GaInB2N4 (Cm)

This crystal was derived from GaAlB2N4 (Cm; itself made from AlN by substitution) by replacing Al by In.

Structure relaxed by PBEsol in the program VASP. Also run on that structure: G0W0@PBE (VASP) and r2SCAN+rVV10 (VASP). Relaxed separately: the machine-learned potential SevenNet-0.

Computing times, on virtual CPUs of a shared Intel Xeon server
Method | k-points | One run
PBEsol (VASP) | 9×6×9 | 2.1 min on 1 CPU
r2SCAN+rVV10 (VASP) | 9×6×9 | 3.3 min on 2 CPUs
PBE0 (VASP) | 5×4×5 | 6.1 min on 16 CPUs
G0W0@PBE (VASP) | 4×3×4 | 15 min on 16 CPUs
SevenNet-0 | n/a | under 1 s on 1 CPU
One run is the wall time to compute the 8-atom cell from scratch, at fixed geometry with those k-points, plus any analysis of its bands, orbitals and charges, which differs between methods.

A machine-learned potential finds that this structure, once disturbed, distorts and gains at least 311 meV per atom. The G0W0@PBE gap is rough, as its k-mesh is coarse.

The crystal is monoclinic (Cm). Its primitive cell in fractional coordinates:
a, b, c = 2.913, 5.247, 5.868 Å; α, β, γ = 120.11°, 104.37°, 90°
B 0.2526 0.8999 0.5053
B 0.0004 0.3426 0.0007
N 0.0886 0.6967 0.1771
N 0.2978 0.6709 0.5956
N 0.5426 0.2623 0.0853
N 0.8158 0.1298 0.6317
In 0.5042 0.8308 0.0084
Ga 0.7379 0.407 0.4758

In has 4 N at 2.04 to 2.07 Å; Ga has 4 N at 1.88 to 2.06 Å; B has 4 N at 1.53 to 1.79 Å.

Property | Method and value
Band gap (eV) | PBEsol gives 1.91, G0W0@PBE gives 3.07, r2SCAN+rVV10 gives 2.28
Formation energy (eV/atom) | PBEsol gives −0.331, SevenNet-0 gives −0.213
Volume per atom (Å³) | PBEsol gives 9.29, SevenNet-0 gives 9.47
Mean static permittivity | PBEsol gives 13.9
Harmonic-mean electron mass (m_e) | PBEsol gives 0.311
Harmonic-mean hole mass (m_e) | PBEsol gives 0.69
Mean electronic permittivity | PBEsol gives 6.35

In PBEsol the gap is direct; the valence edge is mainly N p. The hybrid PBE0 in the program VASP disagrees on the band gap, giving 3.94 eV.

At 0 K, PBEsol finds it unstable against strain.